Relaxed structures: TaNbC2

In TaNbC2, every C atom was replaced by N or P. Each began in the structure of TaNbC2, and the atoms and the lattice relaxed within its symmetry.

TaNbC2 (P-6m2), relaxed in PBE (VASP):
{"group": "P-6m2", "cell": {"a": 3.055, "c": 5.755}, "sites": [["C", "2h", "1/3", "2/3", 0.2511], ["Nb", "1e", "2/3", "1/3", 0], ["Ta", "1f", "2/3", "1/3", 0.5]]}

TaNbN2 (P-6m2), relaxed in PBE (VASP):
{"group": "P-6m2", "cell": {"a": 2.956, "c": 5.784}, "sites": [["N", "2h", "1/3", "2/3", 0.2511], ["Nb", "1e", "2/3", "1/3", 0], ["Ta", "1f", "2/3", "1/3", 0.5]]}

TaNbN2 (P-6m2), relaxed in LDA (GPAW):
{"group": "P-6m2", "cell": {"a": 2.907, "c": 5.681}, "sites": [["N", "2h", "1/3", "2/3", 0.251], ["Nb", "1e", "2/3", "1/3", 0], ["Ta", "1f", "2/3", "1/3", 0.5]]}

TaNbP2 (P-6m2), relaxed in PBE (VASP):
{"group": "P-6m2", "cell": {"a": 3.324, "c": 6.675}, "sites": [["Nb", "1e", "2/3", "1/3", 0], ["P", "2h", "1/3", "2/3", 0.2498], ["Ta", "1f", "2/3", "1/3", 0.5]]}

TaNbP2 (P-6m2), relaxed in LDA (GPAW):
{"group": "P-6m2", "cell": {"a": 3.269, "c": 6.598}, "sites": [["Nb", "1e", "2/3", "1/3", 0], ["P", "2h", "1/3", "2/3", 0.2498], ["Ta", "1f", "2/3", "1/3", 0.5]]}

TaNbN2 (P-6m2), held on the lattice of TaNbC2, relaxed in PBE (VASP):
{"group": "P-6m2", "cell": {"a": 3.055, "c": 5.755}, "sites": [["N", "2h", "1/3", "2/3", 0.2517], ["Nb", "1e", "2/3", "1/3", 0], ["Ta", "1f", "2/3", "1/3", 0.5]]}

TaNbN2 (P-6m2), held on the lattice of TaNbC2, relaxed in LDA (GPAW):
{"group": "P-6m2", "cell": {"a": 3.003, "c": 5.673}, "sites": [["N", "2h", "1/3", "2/3", 0.2515], ["Nb", "1e", "2/3", "1/3", 0], ["Ta", "1f", "2/3", "1/3", 0.5]]}
